Relaxed structures: Sc2GaAlN4

Hydrostatic pressure was applied to Sc2GaAlN4. The atoms and the lattice relaxed at each pressure.

Sc2GaAlN4 (P4/mmm), relaxed in HSE06 (VASP):
{"group": "P4/mmm", "cell": {"a": 3.068, "c": 8.709}, "sites": [["Al", "1b", 0, 0, 0.5], ["Ga", "1a", 0, 0, 0], ["N", "1c", 0.5, 0.5, 0], ["N", "1d", 0.5, 0.5, 0.5], ["N", "2g", 0, 0, 0.2582], ["Sc", "2h", 0.5, 0.5, 0.2534]]}

Sc2GaAlN4 (P4/mmm), relaxed in r2SCAN (VASP):
{"group": "P4/mmm", "cell": {"a": 3.075, "c": 8.737}, "sites": [["Al", "1b", 0, 0, 0.5], ["Ga", "1a", 0, 0, 0], ["N", "1c", 0.5, 0.5, 0], ["N", "1d", 0.5, 0.5, 0.5], ["N", "2g", 0, 0, 0.259], ["Sc", "2h", 0.5, 0.5, 0.2534]]}

Sc2GaAlN4 (P4/mmm), relaxed in optB88-vdW (Quantum ESPRESSO):
{"group": "P4/mmm", "cell": {"a": 3.085, "c": 8.785}, "sites": [["Al", "1b", 0, 0, 0.5], ["Ga", "1a", 0, 0, 0], ["N", "1c", 0.5, 0.5, 0], ["N", "1d", 0.5, 0.5, 0.5], ["N", "2g", 0, 0, 0.2593], ["Sc", "2h", 0.5, 0.5, 0.2533]]}

Sc2GaAlN4 (P4/mmm), relaxed in BEEF-vdW (VASP):
{"group": "P4/mmm", "cell": {"a": 3.093, "c": 8.811}, "sites": [["Al", "1b", 0, 0, 0.5], ["Ga", "1a", 0, 0, 0], ["N", "1c", 0.5, 0.5, 0], ["N", "1d", 0.5, 0.5, 0.5], ["N", "2g", 0, 0, 0.2605], ["Sc", "2h", 0.5, 0.5, 0.2544]]}

Sc2GaAlN4 (P4/mmm), relaxed in HSE12 (VASP):
{"group": "P4/mmm", "cell": {"a": 3.062, "c": 8.687}, "sites": [["Al", "1b", 0, 0, 0.5], ["Ga", "1a", 0, 0, 0], ["N", "1c", 0.5, 0.5, 0], ["N", "1d", 0.5, 0.5, 0.5], ["N", "2g", 0, 0, 0.258], ["Sc", "2h", 0.5, 0.5, 0.2534]]}

Sc2GaAlN4 (P4/mmm), relaxed in WC (SIESTA):
{"group": "P4/mmm", "cell": {"a": 3.07, "c": 8.734}, "sites": [["Al", "1b", 0, 0, 0.5], ["Ga", "1a", 0, 0, 0], ["N", "1c", 0.5, 0.5, 0], ["N", "1d", 0.5, 0.5, 0.5], ["N", "2g", 0, 0, 0.2588], ["Sc", "2h", 0.5, 0.5, 0.2534]]}

Sc2GaAlN4 (P4/mmm), at 1.5 GPa, relaxed in HSE06 (VASP):
{"group": "P4/mmm", "cell": {"a": 3.061, "c": 8.689}, "sites": [["Al", "1b", 0, 0, 0.5], ["Ga", "1a", 0, 0, 0], ["N", "1c", 0.5, 0.5, 0], ["N", "1d", 0.5, 0.5, 0.5], ["N", "2g", 0, 0, 0.2581], ["Sc", "2h", 0.5, 0.5, 0.2533]]}

Sc2GaAlN4 (P4/mmm), at 1.5 GPa, relaxed in PBEsol (VASP):
{"group": "P4/mmm", "cell": {"a": 3.054, "c": 8.696}, "sites": [["Al", "1b", 0, 0, 0.5], ["Ga", "1a", 0, 0, 0], ["N", "1c", 0.5, 0.5, 0], ["N", "1d", 0.5, 0.5, 0.5], ["N", "2g", 0, 0, 0.2586], ["Sc", "2h", 0.5, 0.5, 0.2531]]}

Sc2GaAlN4 (P4/mmm), at 1.5 GPa, relaxed in r2SCAN (VASP):
{"group": "P4/mmm", "cell": {"a": 3.068, "c": 8.716}, "sites": [["Al", "1b", 0, 0, 0.5], ["Ga", "1a", 0, 0, 0], ["N", "1c", 0.5, 0.5, 0], ["N", "1d", 0.5, 0.5, 0.5], ["N", "2g", 0, 0, 0.2589], ["Sc", "2h", 0.5, 0.5, 0.2533]]}

Sc2GaAlN4 (P4/mmm), at 1.5 GPa, relaxed in BEEF-vdW (VASP):
{"group": "P4/mmm", "cell": {"a": 3.086, "c": 8.788}, "sites": [["Al", "1b", 0, 0, 0.5], ["Ga", "1a", 0, 0, 0], ["N", "1c", 0.5, 0.5, 0], ["N", "1d", 0.5, 0.5, 0.5], ["N", "2g", 0, 0, 0.2603], ["Sc", "2h", 0.5, 0.5, 0.2542]]}

Sc2GaAlN4 (P4/mmm), at 1.5 GPa, relaxed in HSE12 (VASP):
{"group": "P4/mmm", "cell": {"a": 3.056, "c": 8.668}, "sites": [["Al", "1b", 0, 0, 0.5], ["Ga", "1a", 0, 0, 0], ["N", "1c", 0.5, 0.5, 0], ["N", "1d", 0.5, 0.5, 0.5], ["N", "2g", 0, 0, 0.2579], ["Sc", "2h", 0.5, 0.5, 0.2533]]}

Sc2GaAlN4 (P4/mmm), at 1.5 GPa, relaxed in WC (SIESTA):
{"group": "P4/mmm", "cell": {"a": 3.063, "c": 8.712}, "sites": [["Al", "1b", 0, 0, 0.5], ["Ga", "1a", 0, 0, 0], ["N", "1c", 0.5, 0.5, 0], ["N", "1d", 0.5, 0.5, 0.5], ["N", "2g", 0, 0, 0.2587], ["Sc", "2h", 0.5, 0.5, 0.2532]]}

Sc2GaAlN4 (P4/mmm), at 3 GPa, relaxed in HSE06 (VASP):
{"group": "P4/mmm", "cell": {"a": 3.055, "c": 8.671}, "sites": [["Al", "1b", 0, 0, 0.5], ["Ga", "1a", 0, 0, 0], ["N", "1c", 0.5, 0.5, 0], ["N", "1d", 0.5, 0.5, 0.5], ["N", "2g", 0, 0, 0.258], ["Sc", "2h", 0.5, 0.5, 0.2533]]}

Sc2GaAlN4 (P4/mmm), at 3 GPa, relaxed in PBEsol (VASP):
{"group": "P4/mmm", "cell": {"a": 3.047, "c": 8.677}, "sites": [["Al", "1b", 0, 0, 0.5], ["Ga", "1a", 0, 0, 0], ["N", "1c", 0.5, 0.5, 0], ["N", "1d", 0.5, 0.5, 0.5], ["N", "2g", 0, 0, 0.2585], ["Sc", "2h", 0.5, 0.5, 0.253]]}

Sc2GaAlN4 (P4/mmm), at 3 GPa, relaxed in r2SCAN (VASP):
{"group": "P4/mmm", "cell": {"a": 3.062, "c": 8.697}, "sites": [["Al", "1b", 0, 0, 0.5], ["Ga", "1a", 0, 0, 0], ["N", "1c", 0.5, 0.5, 0], ["N", "1d", 0.5, 0.5, 0.5], ["N", "2g", 0, 0, 0.2588], ["Sc", "2h", 0.5, 0.5, 0.2532]]}

Sc2GaAlN4 (P4/mmm), at 3 GPa, relaxed in BEEF-vdW (VASP):
{"group": "P4/mmm", "cell": {"a": 3.078, "c": 8.765}, "sites": [["Al", "1b", 0, 0, 0.5], ["Ga", "1a", 0, 0, 0], ["N", "1c", 0.5, 0.5, 0], ["N", "1d", 0.5, 0.5, 0.5], ["N", "2g", 0, 0, 0.2602], ["Sc", "2h", 0.5, 0.5, 0.2541]]}

Sc2GaAlN4 (P4/mmm), at 3 GPa, relaxed in HSE12 (VASP):
{"group": "P4/mmm", "cell": {"a": 3.05, "c": 8.649}, "sites": [["Al", "1b", 0, 0, 0.5], ["Ga", "1a", 0, 0, 0], ["N", "1c", 0.5, 0.5, 0], ["N", "1d", 0.5, 0.5, 0.5], ["N", "2g", 0, 0, 0.2578], ["Sc", "2h", 0.5, 0.5, 0.2532]]}

Sc2GaAlN4 (P4/mmm), at 3 GPa, relaxed in WC (SIESTA):
{"group": "P4/mmm", "cell": {"a": 3.057, "c": 8.691}, "sites": [["Al", "1b", 0, 0, 0.5], ["Ga", "1a", 0, 0, 0], ["N", "1c", 0.5, 0.5, 0], ["N", "1d", 0.5, 0.5, 0.5], ["N", "2g", 0, 0, 0.2586], ["Sc", "2h", 0.5, 0.5, 0.2532]]}

Sc2GaAlN4 (P4/mmm), at 4.5 GPa, relaxed in HSE06 (VASP):
{"group": "P4/mmm", "cell": {"a": 3.049, "c": 8.652}, "sites": [["Al", "1b", 0, 0, 0.5], ["Ga", "1a", 0, 0, 0], ["N", "1c", 0.5, 0.5, 0], ["N", "1d", 0.5, 0.5, 0.5], ["N", "2g", 0, 0, 0.2579], ["Sc", "2h", 0.5, 0.5, 0.2532]]}

Sc2GaAlN4 (P4/mmm), at 4.5 GPa, relaxed in PBEsol (VASP):
{"group": "P4/mmm", "cell": {"a": 3.041, "c": 8.658}, "sites": [["Al", "1b", 0, 0, 0.5], ["Ga", "1a", 0, 0, 0], ["N", "1c", 0.5, 0.5, 0], ["N", "1d", 0.5, 0.5, 0.5], ["N", "2g", 0, 0, 0.2584], ["Sc", "2h", 0.5, 0.5, 0.2529]]}

Sc2GaAlN4 (P4/mmm), at 4.5 GPa, relaxed in r2SCAN (VASP):
{"group": "P4/mmm", "cell": {"a": 3.055, "c": 8.678}, "sites": [["Al", "1b", 0, 0, 0.5], ["Ga", "1a", 0, 0, 0], ["N", "1c", 0.5, 0.5, 0], ["N", "1d", 0.5, 0.5, 0.5], ["N", "2g", 0, 0, 0.2587], ["Sc", "2h", 0.5, 0.5, 0.2531]]}

Sc2GaAlN4 (P4/mmm), at 4.5 GPa, relaxed in optB88-vdW (Quantum ESPRESSO):
{"group": "P4/mmm", "cell": {"a": 3.064, "c": 8.72}, "sites": [["Al", "1b", 0, 0, 0.5], ["Ga", "1a", 0, 0, 0], ["N", "1c", 0.5, 0.5, 0], ["N", "1d", 0.5, 0.5, 0.5], ["N", "2g", 0, 0, 0.2589], ["Sc", "2h", 0.5, 0.5, 0.2529]]}

Sc2GaAlN4 (P4/mmm), at 4.5 GPa, relaxed in BEEF-vdW (VASP):
{"group": "P4/mmm", "cell": {"a": 3.071, "c": 8.743}, "sites": [["Al", "1b", 0, 0, 0.5], ["Ga", "1a", 0, 0, 0], ["N", "1c", 0.5, 0.5, 0], ["N", "1d", 0.5, 0.5, 0.5], ["N", "2g", 0, 0, 0.26], ["Sc", "2h", 0.5, 0.5, 0.2539]]}

Sc2GaAlN4 (P4/mmm), at 4.5 GPa, relaxed in HSE12 (VASP):
{"group": "P4/mmm", "cell": {"a": 3.044, "c": 8.631}, "sites": [["Al", "1b", 0, 0, 0.5], ["Ga", "1a", 0, 0, 0], ["N", "1c", 0.5, 0.5, 0], ["N", "1d", 0.5, 0.5, 0.5], ["N", "2g", 0, 0, 0.2578], ["Sc", "2h", 0.5, 0.5, 0.2531]]}

Sc2GaAlN4 (P4/mmm), at 4.5 GPa, relaxed in WC (SIESTA):
{"group": "P4/mmm", "cell": {"a": 3.05, "c": 8.672}, "sites": [["Al", "1b", 0, 0, 0.5], ["Ga", "1a", 0, 0, 0], ["N", "1c", 0.5, 0.5, 0], ["N", "1d", 0.5, 0.5, 0.5], ["N", "2g", 0, 0, 0.2586], ["Sc", "2h", 0.5, 0.5, 0.2531]]}
